Relaxed structures: AgCN4H4

One point defect at a time was put into AgCN4H4: H vacancy (site 3 of 4); Ag vacancy; N-on-Ag antisite. The perfect cell has 40 atoms. Its lattice was held, and the atoms relaxed.

AgCN4H4 (P-1), relaxed in r2SCAN+D4:
{"group": "P-1", "cell": {"a": 5.624, "b": 5.979, "c": 6.348, "alpha": 67.44, "beta": 73.67, "gamma": 86.82}, "sites": [["Ag", "2i", 0.0714, 0.0664, 0.2414], ["C", "2i", 0.3847, 0.5715, 0.0001], ["H", "2i", 0.0248, 0.5378, 0.2042], ["H", "2i", 0.2167, 0.423, 0.3577], ["H", "2i", 0.3317, 0.6049, 0.8381], ["H", "2i", 0.4247, 0.7488, 0.0001], ["N", "2i", 0.1773, 0.4372, 0.2063], ["N", "2i", 0.2056, 0.1765, 0.7713], ["N", "2i", 0.3632, 0.7905, 0.4069], ["N", "2i", 0.4225, 0.1903, 0.68]]}

A neutral H vacancy (site 3 of 4) in AgCN4H4 (P-1), 40-atom cell, spin-polarized, relaxed in r2SCAN+D3(BJ):
39
Lattice="-1.5707 3.6393 -5.5813 3.7341 -2.2973 -5.6995 -5.9618 -5.9486 0.0849" pbc="T T T"
N 1.414 0.818 -9.949
Ag -2.892 -3.632 -9.824
N 0.366 0.971 -9.413
H -1.738 -1.234 -9.177
N 0.978 -1.943 -7.925
N -4.645 -1.965 -7.817
H -3.932 -5.612 -7.57
N -0.059 -1.863 -7.395
Ag -2.791 -3.209 -6.904
H -2.581 -5.94 -6.764
N -1.102 -1.745 -6.842
N -3.411 -5.347 -6.736
H -2.267 -0.004 -6.725
N -3.098 0.59 -6.714
H -0.45 -4.979 -6.515
H -0.048 1.222 -6.511
C 0.147 -4.81 -5.615
H 0.436 -3.753 -5.612
H 1.554 -0.829 -5.615
C 0.483 1.008 -5.589
C -4.204 -5.691 -5.549
H -4.2 -0.791 -5.533
C -3.913 0.267 -5.535
H -3.609 -5.486 -4.652
H -3.314 0.441 -4.637
N -0.671 -5.137 -4.44
H -1.502 -4.543 -4.432
N -0.313 0.825 -4.446
H -1.126 1.442 -4.433
N -2.694 -2.82 -4.296
Ag -1.046 -1.328 -4.222
N -3.744 -2.705 -3.754
H -5.762 -4.947 -3.501
N 0.895 -2.55 -3.317
N -4.782 -2.626 -3.229
H -2.036 -3.315 -1.973
N -4.122 -5.526 -1.728
Ag -0.861 -0.931 -1.32
N -5.179 -5.395 -1.203

A neutral H vacancy (site 3 of 4) in AgCN4H4 (P-1), 40-atom cell, spin-polarized, relaxed in rVV10:
39
Lattice="-1.5491 3.6557 -5.6682 3.8081 -2.3068 -5.823 -6.0451 -5.9966 0.119" pbc="T T T"
N 1.55 0.808 -10.125
Ag -2.858 -3.646 -9.967
N 0.486 0.955 -9.585
H -1.666 -1.236 -9.339
N 0.971 -1.93 -8.057
N -4.704 -1.964 -7.914
H -3.98 -5.667 -7.668
N -0.075 -1.86 -7.516
Ag -2.803 -3.252 -7.003
H -2.612 -6.008 -6.869
N -1.129 -1.744 -6.948
N -3.445 -5.401 -6.833
H -2.29 -0.038 -6.833
N -3.122 0.573 -6.812
H -0.441 -5.003 -6.61
H -0.019 1.211 -6.617
C 0.176 -4.837 -5.713
H 0.469 -3.773 -5.709
H 1.607 -0.84 -5.727
C 0.528 1.008 -5.692
C -4.235 -5.741 -5.625
H -4.225 -0.809 -5.612
C -3.932 0.255 -5.611
H -3.626 -5.536 -4.729
H -3.314 0.424 -4.716
N -0.637 -5.16 -4.515
H -1.473 -4.555 -4.499
N -0.257 0.851 -4.533
H -1.083 1.47 -4.518
N -2.667 -2.86 -4.346
Ag -1.018 -1.33 -4.28
N -3.727 -2.743 -3.79
H -5.781 -4.969 -3.548
N 0.979 -2.599 -3.4
N -4.774 -2.67 -3.254
H -2.098 -3.345 -1.987
N -4.222 -5.552 -1.747
Ag -0.863 -0.963 -1.348
N -5.3 -5.42 -1.232

A neutral H vacancy (site 3 of 4) in AgCN4H4 (P-1), 40-atom cell, spin-polarized, relaxed in r2SCAN+D4:
39
Lattice="-1.5626 3.6529 -5.5798 3.7334 -2.3119 -5.7071 -5.9498 -5.9749 0.0875" pbc="T T T"
N 1.413 0.823 -9.953
Ag -2.855 -3.669 -9.824
N 0.365 0.982 -9.422
H -1.729 -1.254 -9.182
N 0.992 -1.967 -7.918
N -4.627 -1.983 -7.807
H -3.907 -5.637 -7.571
N -0.047 -1.884 -7.391
Ag -2.795 -3.219 -6.905
H -2.56 -5.962 -6.76
N -1.09 -1.763 -6.84
N -3.392 -5.37 -6.735
H -2.244 0.012 -6.713
N -3.08 0.598 -6.706
H -0.442 -5.012 -6.521
H -0.04 1.227 -6.522
C -4.188 -5.718 -5.551
C 0.152 -4.841 -5.62
H 0.436 -3.782 -5.615
H 1.56 -0.83 -5.623
C 0.486 1.007 -5.598
H -4.177 -0.79 -5.529
C -3.894 0.269 -5.529
H -3.598 -5.513 -4.652
H -3.298 0.445 -4.63
N -0.315 0.823 -4.459
N -0.667 -5.173 -4.447
H -1.5 -4.583 -4.441
H -1.129 1.439 -4.449
N -2.688 -2.834 -4.305
Ag -1.014 -1.356 -4.228
N -3.736 -2.716 -3.762
H -5.757 -4.979 -3.508
N 0.884 -2.547 -3.333
N -4.774 -2.634 -3.235
H -2.021 -3.328 -1.967
N -4.111 -5.556 -1.717
Ag -0.887 -0.916 -1.325
N -5.166 -5.426 -1.19

A neutral N-on-Ag antisite in AgCN4H4 (P-1), 40-atom cell, spin-polarized, relaxed in r2SCAN+D3(BJ):
40
Lattice="-1.5707 3.6393 -5.5813 3.7341 -2.2973 -5.6995 -5.9618 -5.9486 0.0849" pbc="T T T"
N -2.931 -2.68 -10.048
N 1.331 0.814 -9.892
N 0.256 0.863 -9.402
H -1.851 -1.306 -9.046
Ag -3.078 -3.772 -8.248
N 0.987 -2.11 -7.701
N -4.545 -1.939 -7.664
N -0.176 -2.116 -7.554
H 2.046 -0.189 -7.579
N -1.349 -2.083 -7.421
N -3.434 -5.51 -6.848
H -2.542 -5.983 -6.701
H -0.062 0.905 -6.648
N -3.099 0.48 -6.475
H -0.472 -5.008 -6.446
H -2.291 -0.137 -6.398
H -5.245 -3.711 -5.703
C 0.489 1.169 -5.742
C -4.186 -5.569 -5.583
C 0.105 -4.795 -5.545
H 0.368 -3.739 -5.538
H 1.546 -0.666 -5.425
H -4.3 -0.798 -5.279
C -3.98 0.248 -5.325
H -3.56 -5.189 -4.776
N -0.355 0.87 -4.573
H -1.163 1.495 -4.575
N -0.793 -5.042 -4.377
H -3.421 0.473 -4.413
H -1.551 -4.271 -4.341
N -2.41 -2.859 -4.201
Ag -0.999 -1.189 -4.172
N -3.479 -2.799 -3.674
H -5.813 -4.83 -3.635
N 0.756 -2.734 -3.342
N -4.52 -2.77 -3.166
N -4.129 -5.588 -1.878
N -5.285 -5.52 -1.671
H -1.997 -3.501 -1.73
Ag -0.84 -1.046 -1.184

A neutral N-on-Ag antisite in AgCN4H4 (P-1), 40-atom cell, spin-polarized, relaxed in rVV10:
40
Lattice="-1.5491 3.6557 -5.6682 3.8081 -2.3068 -5.823 -6.0451 -5.9966 0.119" pbc="T T T"
N -2.91 -2.71 -10.199
N 1.448 0.808 -10.073
N 0.36 0.85 -9.577
H -1.811 -1.298 -9.211
Ag -3.074 -3.799 -8.375
N 0.995 -2.102 -7.827
N -0.179 -2.123 -7.666
N -4.625 -1.974 -7.702
H 2.079 -0.187 -7.724
N -1.366 -2.091 -7.52
N -3.456 -5.557 -6.965
H -2.561 -6.052 -6.832
H -0.004 0.96 -6.747
N -3.14 0.437 -6.576
H -0.468 -5.044 -6.545
H -2.326 -0.191 -6.501
C 0.565 1.203 -5.836
C -4.19 -5.601 -5.671
H -5.244 -3.719 -5.744
C 0.122 -4.831 -5.643
H 0.39 -3.769 -5.639
H 1.621 -0.655 -5.542
C -4.011 0.227 -5.395
H -4.338 -0.823 -5.336
H -3.535 -5.226 -4.876
N -0.283 0.892 -4.654
H -1.094 1.53 -4.645
N -0.778 -5.073 -4.457
H -3.429 0.458 -4.489
H -1.54 -4.293 -4.432
N -2.399 -2.861 -4.291
Ag -0.98 -1.179 -4.289
H -5.819 -4.873 -3.67
N -3.461 -2.816 -3.715
N 0.828 -2.767 -3.42
N -4.493 -2.812 -3.162
N -4.245 -5.64 -1.849
N -5.421 -5.562 -1.662
H -2.084 -3.581 -1.733
Ag -0.867 -1.109 -1.253

A neutral N-on-Ag antisite in AgCN4H4 (P-1), 40-atom cell, spin-polarized, relaxed in r2SCAN+D4:
40
Lattice="-1.5626 3.6529 -5.5798 3.7334 -2.3119 -5.7071 -5.9498 -5.9749 0.0875" pbc="T T T"
N -2.924 -2.693 -10.058
N 1.336 0.813 -9.91
N 0.263 0.87 -9.417
H -1.839 -1.334 -9.045
Ag -3.08 -3.79 -8.261
N 1.01 -2.129 -7.705
N -4.515 -1.968 -7.655
N -0.154 -2.133 -7.565
H 2.045 -0.19 -7.591
N -1.328 -2.098 -7.442
N -3.426 -5.532 -6.86
H -2.53 -5.997 -6.715
H -0.073 0.887 -6.65
N -3.081 0.492 -6.468
H -0.466 -5.028 -6.448
H -2.273 -0.125 -6.393
H -5.248 -3.746 -5.712
C 0.483 1.158 -5.748
C -4.173 -5.595 -5.591
C 0.111 -4.821 -5.546
H 0.375 -3.765 -5.534
H 1.557 -0.666 -5.432
H -4.286 -0.798 -5.286
C -3.965 0.248 -5.322
H -3.548 -5.205 -4.789
N -0.352 0.858 -4.571
H -1.163 1.477 -4.572
N -0.788 -5.071 -4.38
H -3.409 0.466 -4.407
H -1.542 -4.297 -4.339
N -2.398 -2.877 -4.19
Ag -0.974 -1.209 -4.146
N -3.472 -2.816 -3.671
H -5.794 -4.86 -3.636
N 0.757 -2.732 -3.353
N -4.515 -2.785 -3.169
N -4.107 -5.622 -1.872
N -5.262 -5.547 -1.665
H -1.983 -3.493 -1.73
Ag -0.849 -1.026 -1.147
